Relaxed structures: Ni3Ga2Sn2

Films of Ni3Ga2Sn2 with (001) faces were cut to different thicknesses. Each has the bulk's composition, and bare surfaces. Indices refer to the conventional cell of the ordered crystal (C2/m). The in-plane lattice was held at the bulk's, and all atoms relaxed.

The (001) surface of Ni3Ga2Sn2 (C2/m), 4.9 Å film, relaxed in PBE (GPAW):
7
Lattice="6.373 -0.0026 0 -1.2213 3.7542 0 0 0 16.2098" pbc="T T F"
Sn 4.943 3.684 6.37
Ni 4.153 1.351 7.301
Ga 2.215 2.796 7.438
Ni 1.672 0.544 8.105
Ga -0.092 2.046 8.772
Ni 4.343 3.489 8.909
Sn 3.554 1.156 9.84

The (001) surface of Ni3Ga2Sn2 (C2/m), 9.8 Å film, relaxed in PBE (GPAW):
14
Lattice="6.373 -0.0026 0 -1.2213 3.7542 0 0 0 21.0946" pbc="T T F"
Ni 3.644 1.185 6.738
Ga 1.708 2.631 6.927
Sn 4.608 3.575 6.98
Ni 1.616 0.526 8.085
Sn 3.757 1.222 9.318
Ga 0.326 2.182 9.329
Ni 4.762 3.625 9.675
Ni 5.407 1.759 11.42
Sn 1.26 0.41 11.777
Ga 3.469 3.204 11.766
Ni 3.4 1.106 13.009
Sn 5.56 1.809 14.115
Ga 2.088 2.755 14.168
Ni 1.373 0.447 14.357

The (001) surface of Ni3Ga2Sn2 (C2/m), 14.7 Å film, relaxed in PBE (GPAW):
21
Lattice="6.373 -0.0026 0 -1.2213 3.7542 0 0 0 25.9794" pbc="T T F"
Ni 3.65 1.188 6.721
Ga 1.71 2.632 6.931
Sn 4.62 3.579 6.971
Ni 1.622 0.528 8.091
Sn 3.773 1.227 9.285
Ga 0.348 2.189 9.362
Ni 4.773 3.628 9.689
Ni 5.355 1.742 11.405
Ga 3.349 3.165 11.708
Sn 1.186 0.386 11.899
Ni 3.344 1.088 12.99
Sn 5.502 1.79 14.08
Ga 2.119 2.765 14.271
Ni 1.334 0.434 14.574
Ni 0.695 2.302 16.291
Ga 5.119 3.741 16.617
Sn 2.916 0.949 16.695
Ni 5.067 1.648 17.889
Sn 0.848 2.352 19.008
Ga 3.758 3.298 19.049
Ni 3.038 0.988 19.259
